Crystal record: GaAlBAs3 (P63mc)

This crystal was modelled from GaAlBN3 (P63mc; itself made from BN by substitution) by replacing N by As.

How was it computed?
PBE+D3(BJ): plane-wave DFT (VASP), gave the structure

Computing times, on virtual CPUs of a shared server
Method | k-points | One run
PBE+D3(BJ) (VASP) | 10×10×1 | 2.4 min on 1 CPU
r2SCAN+D3(BJ) (VASP) | 10×10×1 | 13 min on 2 CPUs
HSE06 (VASP) | 6×6×1 | 16 min on 8 CPUs
One run is the wall time to compute the 12-atom cell from scratch, at fixed geometry with those k-points, plus any analysis of its bands, orbitals and charges, which differs between methods.

An atom moved by 0.9 Å as the cell relaxed, so its bonds may not be those that it was built with. A machine-learned potential finds that this structure, once disturbed, distorts and gains at least 127 meV per atom. The density of states is a broadened average over interpolated bands, and can be 20% or more from the value at the Fermi level itself.

Where are the atoms?
{"space_group": "P63mc (No. 186)", "abc_angstrom": [3.516, 3.516, 20.003], "angles": [90, 90, 120], "sites": [["B", "2a", 0, 0, 0.1058], ["As", "2b", 0.6667, 0.3333, 0.0789], ["As", "2b", 0.3333, 0.6667, 0.281], ["As", "2b", 0.6667, 0.3333, 0.449], ["Al", "2a", 0, 0, 0.2111], ["Ga", "2a", 0, 0, 0.3741]]}

What does the calculation predict?
Property | PBE+D3(BJ)
Formation energy (eV/atom) | 0.170
Volume per atom (Å³) | 17.85
Density of states within 0.4 eV of E_F (states/eV per atom) | 0.37

It has no band gap in PBE+D3(BJ), and the states at the Fermi level are mainly As p.

What is known of its stability?
In PBE+D3(BJ) it is unstable against its elements.